Relaxed structures from a DFT study of Re on Si's site in SiO2 (P3221)

They can include metastable forms and reference structures, such as a clean host or a free molecule. Learned potentials proposed many of the starting structures, and made any amorphous part.

A periodic cell (48 O, 1 Re and 23 Si atoms, charge -3, net moment 2 μB), relaxed in DD-RSH-CAM:
72
Lattice="-4.9196 -8.521 0 -9.8392 0 0 0 0 -10.8317" pbc="T T T"
Si -8.528 -6.384 -10.773
Si -10.847 -2.089 -10.799
O -4.607 -1.901 -10.179
O -12.051 -5.952 -10.127
O -9.449 -1.89 -10.127
O -7.157 -6.048 -10.033
O -7.076 -2.76 -9.888
O -4.696 -6.703 -9.77
O -9.644 -6.807 -9.746
O -2.134 -2.466 -9.728
Si -11.073 -6.619 -8.999
Si -6.037 -6.426 -8.96
Si -3.543 -2.208 -9.04
Si -8.334 -2.296 -8.912
O -11.63 -7.984 -8.552
O -9.019 -3.719 -8.413
O -6.511 -7.737 -8.21
O -3.961 -3.513 -8.235
O -3.473 -0.948 -8.085
O -10.841 -5.481 -7.886
O -5.825 -5.252 -7.914
Re -8.13 -0.458 -7.45
Si -9.976 -4.283 -7.272
Si -7.565 -8.421 -7.217
Si -4.944 -4.158 -7.149
O -9.749 -1.109 -6.776
O -8.532 -7.279 -6.665
O -13.405 -7.086 -6.685
O -10.936 -3.222 -6.598
O -5.916 -3.072 -6.563
O -9.065 -4.868 -6.068
O -6.613 -0.605 -6.101
O -2.05 -0.597 -5.95
O -4.141 -4.741 -5.911
Si -10.819 -1.84 -5.694
Si -8.604 -6.25 -5.457
Si -6.124 -1.929 -5.455
Si -3.631 -6.198 -5.448
O -7.179 -6.101 -4.753
O -4.73 -1.769 -4.658
O -12.098 -6.006 -4.636
O -2.159 -2.484 -4.543
O -9.714 -1.786 -4.479
O -7.17 -2.521 -4.367
O -9.618 -6.753 -4.333
O -4.676 -6.734 -4.334
Si -3.486 -2.239 -3.769
Si -6.074 -6.468 -3.663
Si -11.015 -6.503 -3.613
Si -8.529 -2.262 -3.59
O -3.92 -3.59 -2.984
O -11.444 -7.841 -2.859
O -8.915 -3.633 -2.851
O -6.5 -7.755 -2.837
O -5.92 -5.255 -2.639
O -3.32 -1.131 -2.586
O -10.821 -5.381 -2.495
O -8.308 -1.155 -2.448
Si -4.912 -4.241 -1.939
Si -9.871 -4.322 -1.791
Si -2.451 -0.068 -1.8
Si -7.414 -0.05 -1.757
O -5.807 -3.128 -1.257
O -10.793 -3.258 -1.061
O -8.305 -7.572 -0.994
O -13.263 -7.493 -1.044
O -4.079 -5.009 -0.812
O -8.953 -5.081 -0.741
O -1.485 -0.765 -0.738
O -6.477 -0.73 -0.672
Si -13.422 -6.293 -0.003
Si -6.025 -2.124 -0.037

A periodic cell (48 O, 1 Re and 23 Si atoms, net moment 3 μB), relaxed in DD-RSH-CAM:
72
Lattice="-4.9196 -8.521 0 -9.8392 0 0 0 0 -10.8317" pbc="T T T"
O -9.581 -2.052 -10.371
O -12.011 -5.936 -10.256
O -7.089 -5.993 -10.118
O -4.707 -1.723 -10.115
O -9.544 -6.728 -9.785
O -7.119 -2.599 -9.763
O -2.25 -2.502 -9.772
O -4.616 -6.63 -9.645
Si -10.993 -6.528 -9.181
Si -8.592 -2.415 -9.188
Si -6.046 -6.395 -8.978
Si -3.628 -2.188 -9.043
O -11.555 -7.97 -8.768
O -9.077 -3.725 -8.419
O -6.494 -7.745 -8.265
O -4.11 -3.496 -8.281
O -8.614 -1.174 -8.208
O -3.43 -1.022 -7.986
O -10.892 -5.529 -7.926
O -5.966 -5.238 -7.876
Si -9.976 -4.384 -7.274
Si -7.409 -8.519 -7.221
Si -5.058 -4.134 -7.169
Re -7.543 -0.006 -7.221
O -10.881 -3.276 -6.57
O -8.351 -7.496 -6.458
O -5.971 -2.986 -6.517
O -13.527 -7.342 -6.248
O -9.034 -5.024 -6.159
O -1.577 -0.772 -6.175
O -4.165 -4.797 -6.022
O -6.637 -0.55 -5.667
Si -10.964 -2.123 -5.465
Si -8.55 -6.332 -5.398
Si -3.674 -6.109 -5.259
Si -6.073 -1.992 -5.257
O -9.533 -1.889 -4.798
O -7.172 -6.02 -4.669
O -12.042 -5.924 -4.68
O -4.623 -1.794 -4.654
O -9.629 -6.799 -4.327
O -2.167 -2.529 -4.326
O -7.091 -2.586 -4.184
O -4.664 -6.482 -4.081
Si -11.02 -6.521 -3.609
Si -8.542 -2.268 -3.602
Si -3.553 -2.274 -3.587
Si -6.141 -6.401 -3.517
O -11.566 -7.84 -2.914
O -6.532 -7.812 -2.898
O -9.065 -3.584 -2.891
O -4.085 -3.62 -2.923
O -10.826 -5.443 -2.467
O -8.478 -1.08 -2.539
O -3.413 -1.122 -2.494
O -6.111 -5.266 -2.401
Si -9.977 -4.29 -1.803
Si -5.054 -4.231 -1.81
Si -7.566 0 -1.805
Si -2.522 0 -1.804
O -11.037 -3.254 -1.215
O -13.396 -7.439 -1.072
O -8.336 -7.4 -1.115
O -5.902 -3.076 -1.147
O -9.012 -4.903 -0.687
O -4.146 -4.936 -0.717
O -6.649 -0.682 -0.695
O -1.613 -0.708 -0.709
Si -11.062 -2.122 -0.096
Si -3.623 -6.252 -0.008
Si -8.476 -6.248 -0.023
Si -6.098 -2.001 -0.002

A periodic cell (48 O and 24 Si atoms), relaxed in DD-RSH-CAM:
72
Lattice="-4.9196 -8.521 0 -9.8392 0 0 0 0 -10.8317" pbc="T T T"
Si -8.547 -6.295 -10.826
Si -6.082 -2.023 -10.824
O -12.04 -6.032 -10.16
O -9.583 -1.829 -10.17
O -7.131 -6.041 -10.149
O -4.674 -1.754 -10.135
O -9.59 -6.735 -9.703
O -4.661 -6.709 -9.718
O -7.121 -2.475 -9.702
O -2.215 -2.479 -9.736
Si -11.007 -6.477 -9.03
Si -6.076 -6.468 -9.035
Si -8.541 -2.227 -9.031
Si -3.617 -2.21 -9.034
O -11.514 -7.803 -8.315
O -6.537 -7.807 -8.313
O -9.021 -3.552 -8.294
O -4.103 -3.543 -8.317
O -8.444 -1.056 -7.959
O -10.881 -5.322 -7.942
O -5.96 -5.312 -7.946
O -3.468 -1.063 -7.943
Si -12.437 -8.511 -7.228
Si -7.467 -8.506 -7.226
Si -9.957 -4.253 -7.214
Si -5.026 -4.246 -7.227
O -13.366 -7.447 -6.498
O -8.397 -7.425 -6.524
O -10.888 -3.175 -6.508
O -5.949 -3.174 -6.502
O -9.051 -4.957 -6.11
O -4.107 -4.957 -6.139
O -6.598 -0.697 -6.138
O -1.636 -0.685 -6.124
Si -8.551 -6.296 -5.414
Si -3.63 -6.289 -5.413
Si -6.092 -2.02 -5.417
Si -1.171 -2.027 -5.411
O -12.051 -6.048 -4.734
O -7.147 -6.03 -4.715
O -9.596 -1.789 -4.723
O -4.683 -1.751 -4.729
O -9.601 -6.773 -4.316
O -4.677 -6.696 -4.285
O -7.135 -2.47 -4.298
O -2.226 -2.463 -4.301
Si -11.006 -6.503 -3.619
Si -6.096 -6.47 -3.602
Si -8.547 -2.23 -3.607
Si -3.639 -2.212 -3.616
O -11.505 -7.835 -2.91
O -6.576 -7.816 -2.905
O -9.023 -3.573 -2.902
O -4.136 -3.557 -2.928
O -10.866 -5.355 -2.527
O -5.984 -5.326 -2.499
O -8.432 -1.083 -2.509
O -3.5 -1.08 -2.505
Si -7.488 -8.52 -1.804
Si -9.952 -4.27 -1.812
Si -5.035 -4.251 -1.811
Si -7.503 -0.002 -1.805
O -13.344 -7.439 -1.097
O -8.415 -7.445 -1.088
O -10.897 -3.194 -1.12
O -5.947 -3.172 -1.084
O -9.041 -4.958 -0.7
O -4.095 -4.947 -0.731
O -6.585 -0.693 -0.702
O -1.636 -0.698 -0.718
Si -13.455 -6.281 -0.011
Si -11.003 -2.047 -0.02

A periodic cell (48 O, 1 Re and 23 Si atoms, charge -1, net moment 4 μB), relaxed in HSE06:
72
Lattice="-4.9196 -8.521 0 -9.8392 0 0 0 0 -10.8317" pbc="T T T"
Si -13.404 -6.275 -10.786
Si -6.105 -1.96 -10.732
O -9.496 -2.151 -10.524
O -11.916 -6.069 -10.212
O -6.972 -5.957 -10.24
O -4.625 -1.735 -10.144
O -2.165 -2.555 -9.751
O -9.389 -6.628 -9.661
O -4.546 -6.677 -9.57
O -7.111 -2.442 -9.571
Si -10.886 -6.634 -9.073
Si -8.668 -2.269 -9.142
Si -6.033 -6.424 -9.002
Si -3.58 -2.246 -9.032
O -11.218 -8.127 -8.641
O -6.556 -7.796 -8.359
O -9.105 -3.634 -8.375
O -4.085 -3.598 -8.322
O -8.989 -0.944 -8.331
O -10.9 -5.533 -7.864
O -6.036 -5.262 -7.882
O -3.429 -1.105 -7.919
Si -7.435 -8.513 -7.218
Si -10.009 -4.34 -7.241
Si -5.072 -4.174 -7.176
Re -7.65 -0.002 -7.223
O -10.973 -3.24 -6.551
O -5.958 -2.974 -6.561
O -8.363 -7.398 -6.537
O -13.91 -7.573 -6.128
O -9.042 -4.922 -6.082
O -1.66 -0.71 -6.059
O -4.19 -4.888 -6.03
O -6.306 -0.382 -5.801
Si -8.517 -6.28 -5.4
Si -10.974 -2.086 -5.423
Si -5.972 -1.871 -5.355
Si -3.756 -6.268 -5.286
O -9.489 -1.835 -4.851
O -12.041 -6.099 -4.844
O -7.097 -5.977 -4.688
O -4.488 -1.854 -4.738
O -9.55 -6.815 -4.288
O -2.074 -2.562 -4.19
O -7.014 -2.446 -4.234
O -4.595 -6.414 -3.913
Si -11.028 -6.589 -3.693
Si -8.498 -2.253 -3.649
Si -6.125 -6.392 -3.47
Si -3.535 -2.318 -3.547
O -9.047 -3.628 -3.013
O -11.545 -7.915 -2.945
O -6.558 -7.842 -2.922
O -4.136 -3.64 -2.856
O -10.91 -5.449 -2.558
O -8.505 -1.126 -2.49
O -3.479 -1.145 -2.44
O -6.177 -5.291 -2.293
Si -10.006 -4.302 -1.905
Si -7.566 -0.013 -1.796
Si -2.551 -0.011 -1.789
Si -5.095 -4.242 -1.703
O -11.086 -3.249 -1.314
O -13.415 -7.417 -1.098
O -8.396 -7.412 -1.111
O -5.995 -3.101 -1.034
O -9.034 -4.899 -0.762
O -1.601 -0.693 -0.681
O -4.123 -4.913 -0.606
O -6.626 -0.636 -0.648
Si -11.026 -2.15 -0.137
Si -8.439 -6.207 -0.038

A periodic cell (48 O, 1 Re and 23 Si atoms, charge -2, net moment 3 μB), relaxed in HSE06:
72
Lattice="-4.9196 -8.521 0 -9.8392 0 0 0 0 -10.8317" pbc="T T T"
Si -8.544 -6.38 -10.785
Si -10.872 -2.032 -10.804
O -11.984 -5.978 -10.156
O -4.542 -1.856 -10.225
O -9.432 -1.778 -10.166
O -7.104 -6.076 -10.132
O -7.032 -2.703 -9.855
O -9.573 -6.873 -9.671
O -4.632 -6.748 -9.723
O -2.079 -2.48 -9.657
Si -11.036 -6.641 -8.984
Si -6.041 -6.492 -8.993
Si -8.36 -2.256 -8.98
Si -3.539 -2.24 -9.027
O -11.615 -8.013 -8.491
O -9.006 -3.664 -8.411
O -6.53 -7.845 -8.285
O -4.023 -3.593 -8.308
O -3.535 -1.034 -7.971
O -10.838 -5.475 -7.871
O -5.924 -5.322 -7.898
Si -9.983 -4.25 -7.264
Re -8.07 -0.439 -7.334
Si -7.579 -8.444 -7.203
Si -5.017 -4.195 -7.186
O -13.499 -7.095 -6.757
O -9.672 -1.134 -6.77
O -8.53 -7.246 -6.693
O -10.984 -3.178 -6.624
O -6.007 -3.073 -6.615
O -6.599 -0.603 -6.077
O -9.048 -4.799 -6.04
O -4.183 -4.731 -5.921
O -1.996 -0.556 -5.902
Si -10.809 -1.845 -5.644
Si -8.563 -6.211 -5.458
Si -3.64 -6.196 -5.474
Si -6.084 -1.968 -5.43
O -7.1 -6.052 -4.8
O -12.031 -6.027 -4.77
O -4.639 -1.775 -4.75
O -2.084 -2.503 -4.468
O -9.631 -1.768 -4.493
O -4.615 -6.764 -4.296
O -9.552 -6.745 -4.3
O -7.093 -2.534 -4.291
Si -3.466 -2.28 -3.752
Si -6.054 -6.497 -3.655
Si -11.006 -6.515 -3.648
Si -8.498 -2.302 -3.542
O -11.472 -7.896 -2.957
O -3.949 -3.662 -3.033
O -6.534 -7.831 -2.91
O -8.911 -3.713 -2.869
O -5.946 -5.32 -2.558
O -10.903 -5.396 -2.486
O -3.4 -1.18 -2.542
O -8.326 -1.215 -2.353
Si -4.942 -4.239 -1.915
Si -9.93 -4.323 -1.786
Si -2.522 -0.058 -1.817
Si -7.429 -0.026 -1.77
O -5.847 -3.061 -1.308
O -8.412 -7.513 -1.098
O -13.298 -7.419 -1.124
O -10.835 -3.18 -1.11
O -4.093 -4.92 -0.72
O -1.56 -0.683 -0.683
O -9.052 -5.026 -0.643
O -6.461 -0.621 -0.629
Si -5.993 -2.056 -0.055
Si -13.406 -6.265 0

A periodic cell (48 O, 1 Re and 23 Si atoms, charge -3, net moment 4 μB), relaxed in HSE06:
72
Lattice="-4.9196 -8.521 0 -9.8392 0 0 0 0 -10.8317" pbc="T T T"
Si -13.361 -6.272 -10.826
Si -8.52 -6.343 -10.786
O -9.448 -1.909 -10.32
O -11.93 -6.021 -10.156
O -7.077 -6.015 -10.155
O -4.552 -1.876 -10.181
O -7.059 -2.743 -9.899
O -4.623 -6.633 -9.719
O -2.094 -2.527 -9.675
O -9.498 -6.862 -9.645
Si -10.966 -6.643 -8.967
Si -6.028 -6.408 -8.981
Si -8.406 -2.227 -9.049
Si -3.526 -2.24 -8.998
O -11.451 -8.037 -8.468
O -9.036 -3.636 -8.427
O -6.506 -7.77 -8.286
O -4.015 -3.566 -8.238
O -3.457 -1.005 -7.987
O -10.819 -5.464 -7.868
O -5.972 -5.225 -7.893
Re -8.056 -0.413 -7.516
Si -9.988 -4.218 -7.262
Si -7.52 -8.413 -7.197
Si -5.061 -4.121 -7.134
O -13.518 -7.02 -6.883
O -8.505 -7.235 -6.696
O -9.63 -1.229 -6.732
O -11.027 -3.214 -6.584
O -6.014 -2.951 -6.605
O -9.034 -4.785 -6.053
O -4.272 -4.726 -5.87
O -1.939 -0.512 -5.897
O -6.778 -0.521 -5.765
Si -10.746 -1.831 -5.657
Si -8.579 -6.203 -5.466
Si -3.678 -6.217 -5.548
Si -6.155 -1.892 -5.353
O -12.092 -6.035 -4.787
O -7.139 -6.046 -4.756
O -4.664 -1.761 -4.726
O -2.09 -2.453 -4.479
O -4.649 -6.838 -4.384
O -9.648 -1.807 -4.407
O -9.6 -6.756 -4.345
O -7.073 -2.655 -4.225
Si -3.47 -2.253 -3.768
Si -11.055 -6.548 -3.692
Si -6.043 -6.522 -3.676
Si -8.482 -2.347 -3.514
O -3.908 -3.651 -3.045
O -11.493 -7.903 -2.939
O -6.516 -7.845 -2.903
O -8.923 -3.753 -2.835
O -5.863 -5.359 -2.57
O -10.927 -5.435 -2.522
O -3.427 -1.158 -2.54
O -8.302 -1.26 -2.318
Si -4.878 -4.256 -1.933
Si -9.988 -4.351 -1.802
Si -7.419 -0.06 -1.751
Si -2.53 -0.052 -1.821
O -5.79 -3.105 -1.292
O -10.957 -3.224 -1.183
O -13.295 -7.474 -1.072
O -8.384 -7.468 -1.11
O -3.987 -4.933 -0.766
O -1.605 -0.708 -0.677
O -9.124 -5.019 -0.623
O -6.417 -0.652 -0.638
Si -10.924 -2.092 -0.027
Si -5.985 -2.093 -0.048

A periodic cell (48 O, 1 Re and 23 Si atoms, charge -2, net moment 3 μB), relaxed in DD-RSH-CAM:
72
Lattice="-4.9196 -8.521 0 -9.8392 0 0 0 0 -10.8317" pbc="T T T"
Si -8.554 -6.407 -10.786
Si -10.89 -2.062 -10.803
O -4.612 -1.867 -10.166
O -7.171 -6.082 -10.063
O -12.049 -5.983 -10.12
O -9.495 -1.795 -10.111
O -7.091 -2.685 -9.904
O -4.693 -6.722 -9.775
O -9.642 -6.854 -9.736
O -2.145 -2.465 -9.713
Si -11.057 -6.613 -8.995
Si -6.051 -6.455 -8.991
Si -8.379 -2.261 -8.996
Si -3.556 -2.203 -9.028
O -11.617 -7.958 -8.466
O -8.994 -3.641 -8.391
O -6.5 -7.772 -8.23
O -4.003 -3.513 -8.248
O -3.48 -0.968 -8.039
O -10.81 -5.449 -7.915
O -5.86 -5.273 -7.946
Si -9.958 -4.262 -7.272
Re -8.051 -0.438 -7.339
Si -7.543 -8.435 -7.209
Si -4.986 -4.18 -7.182
O -13.468 -7.137 -6.694
O -9.632 -1.176 -6.741
O -8.501 -7.295 -6.642
O -10.928 -3.216 -6.593
O -5.978 -3.108 -6.574
O -9.031 -4.859 -6.095
O -6.593 -0.669 -6.106
O -4.169 -4.772 -5.958
O -1.956 -0.596 -5.969
Si -10.793 -1.865 -5.657
Si -8.587 -6.238 -5.458
Si -3.663 -6.21 -5.458
Si -6.096 -2.001 -5.421
O -7.172 -6.072 -4.741
O -12.103 -6.033 -4.701
O -4.688 -1.805 -4.702
O -2.133 -2.484 -4.526
O -9.683 -1.806 -4.457
O -9.626 -6.725 -4.35
O -4.686 -6.744 -4.339
O -7.142 -2.528 -4.323
Si -3.467 -2.256 -3.761
Si -6.079 -6.464 -3.651
Si -11.026 -6.481 -3.638
Si -8.511 -2.278 -3.546
O -3.916 -3.602 -2.986
O -11.457 -7.825 -2.896
O -6.515 -7.759 -2.847
O -8.9 -3.648 -2.819
O -5.906 -5.261 -2.619
O -3.344 -1.133 -2.599
O -10.857 -5.349 -2.525
O -8.294 -1.159 -2.422
Si -4.906 -4.237 -1.924
Si -9.893 -4.324 -1.783
Si -2.484 -0.059 -1.817
Si -7.408 -0.024 -1.771
O -5.8 -3.109 -1.255
O -13.265 -7.472 -1.066
O -8.356 -7.566 -1.037
O -10.785 -3.235 -1.048
O -4.073 -4.985 -0.784
O -9.012 -5.09 -0.71
O -6.455 -0.685 -0.683
O -1.535 -0.748 -0.736
Si -6.009 -2.081 -0.057
Si -13.425 -6.289 -0.007

A periodic cell (48 O, 1 Re and 23 Si atoms, charge -3, net moment 4 μB), relaxed in DD-RSH-CAM:
72
Lattice="-4.9196 -8.521 0 -9.8392 0 0 0 0 -10.8317" pbc="T T T"
Si -8.533 -6.372 -10.785
Si -13.384 -6.307 -10.83
O -9.506 -1.922 -10.259
O -12 -6.04 -10.114
O -7.147 -6.018 -10.084
O -4.623 -1.882 -10.127
O -7.115 -2.725 -9.949
O -4.691 -6.619 -9.776
O -9.571 -6.853 -9.71
O -2.161 -2.506 -9.729
Si -8.416 -2.229 -9.059
Si -10.992 -6.626 -8.976
Si -6.041 -6.372 -8.979
Si -3.545 -2.198 -9.004
O -11.462 -7.99 -8.431
O -9.013 -3.611 -8.406
O -6.484 -7.694 -8.229
O -3.992 -3.479 -8.183
O -3.406 -0.94 -8.06
O -10.783 -5.437 -7.924
O -5.901 -5.173 -7.942
Re -8.064 -0.402 -7.505
Si -9.951 -4.234 -7.275
Si -7.49 -8.405 -7.206
Si -5.029 -4.098 -7.133
O -13.492 -7.034 -6.835
O -9.595 -1.268 -6.713
O -8.477 -7.281 -6.648
O -10.953 -3.246 -6.561
O -5.981 -2.973 -6.563
O -9.011 -4.846 -6.107
O -1.917 -0.561 -5.96
O -4.259 -4.746 -5.903
O -6.761 -0.575 -5.769
Si -10.737 -1.851 -5.671
Si -8.602 -6.232 -5.464
Si -3.704 -6.218 -5.534
Si -6.157 -1.925 -5.333
O -7.213 -6.069 -4.695
O -12.166 -6.049 -4.723
O -4.708 -1.803 -4.655
O -2.132 -2.44 -4.527
O -4.726 -6.812 -4.433
O -9.672 -6.733 -4.395
O -9.684 -1.84 -4.402
O -7.123 -2.659 -4.253
Si -3.461 -2.238 -3.763
Si -11.077 -6.517 -3.684
Si -6.067 -6.489 -3.672
Si -8.499 -2.326 -3.527
O -3.867 -3.598 -2.986
O -11.483 -7.836 -2.887
O -6.494 -7.774 -2.844
O -8.922 -3.686 -2.79
O -10.887 -5.389 -2.565
O -5.822 -5.303 -2.632
O -3.362 -1.115 -2.588
O -8.276 -1.209 -2.394
Si -4.838 -4.262 -1.936
Si -9.96 -4.352 -1.803
Si -7.4 -0.061 -1.76
Si -2.487 -0.051 -1.82
O -5.738 -3.161 -1.233
O -10.915 -3.275 -1.125
O -13.261 -7.53 -1.019
O -8.325 -7.519 -1.049
O -3.967 -5.011 -0.826
O -9.093 -5.085 -0.69
O -1.571 -0.765 -0.73
O -6.411 -0.72 -0.701
Si -6 -2.12 -0.053
Si -10.939 -2.117 -0.025
